VRuRhPt (Pmmm)

This crystal was derived from MoRuRhPt (Pmmm) by replacing Mo by V.

We optimised the atoms and lattice with plane-wave r2SCAN, keeping the symmetry. For comparison we relaxed it with PBEsol.

Computing times, on virtual CPUs of a shared AMD EPYC server
Method | k-points | One run
r2SCAN | 11×11×10 | 68 s on 1 CPU
PBEsol | 11×11×10 | 42 s on 1 CPU
r2SCAN+SOC | 11×11×10 | 2 min on 1 CPU
HSE06 | 9×9×8 | 51 s on 4 CPUs
One run is the wall time to compute the 4-atom cell from scratch, at fixed geometry with those k-points, plus any analysis of its bands, orbitals and charges, which differs between methods.

The plasma energy is the unscreened one, from the bands' slopes on the Fermi surface, which was sampled on a fine grid of its own, and not on the k-mesh. It is not the plasmon's energy, which is shifted by transitions between bands. Among metals that have been measured, Drude fits to optical data mostly come within 10% of such values for simple and noble metals. They are up to about 40% lower for transition metals and their compounds, and lower still for strongly correlated ones. The mean over directions is a root mean square. Spin-orbit coupling can matter with Pt: in tests on metals with 5d elements, it lowered the plasma energy by 5% typically and 17% at most. The resistivity is only the part that phonons cause in a perfect, ordered crystal, by the Boltzmann equation with harmonic phonons and no thermal expansion. In tests, half of 74 compounds measured 1.1 to 2 times r2SCAN's value, or 1.2 to 2.1 times PBEsol's, in part from their defects. A quarter measured more, carbides often several times as much, and a few about a third less than was computed. Spin-orbit coupling is left out, and can matter with Pt: in tests with Ta, W, Re, Ir and Pt, leaving it out put the resistivity 4 to 36% low. The mean over directions is the inverse of the mean conductivity, and is near a polycrystal's value.

Orthorhombic, Pmmm (No. 47), with a = 3.752 Å, b = 3.778 Å, c = 3.880 Å
V 1a (0, 0, 0)
Ru 1f (1/2, 1/2, 0)
Rh 1d (1/2, 0, 1/2)
Pt 1g (0, 1/2, 1/2)

Property | r2SCAN | PBEsol
Formation energy (eV/atom) | −0.407 | −0.385
Volume per atom (Å³) | 13.75 | 13.55
Resistivity from phonons at 300 K (mean over directions), in μΩ cm | n/a | 11.5
Drude plasma energy (mean over directions), in eV | 5.49 | 5.44

It has no band gap in r2SCAN, and the states at the Fermi level are mainly Ru d, V d and Rh d. It has none in HSE06 either.

At 0 K, r2SCAN finds an imaginary vibration in a supercell of 192 atoms, which may only come from too few k-points, though PBEsol finds no imaginary vibration in a supercell of 192 atoms.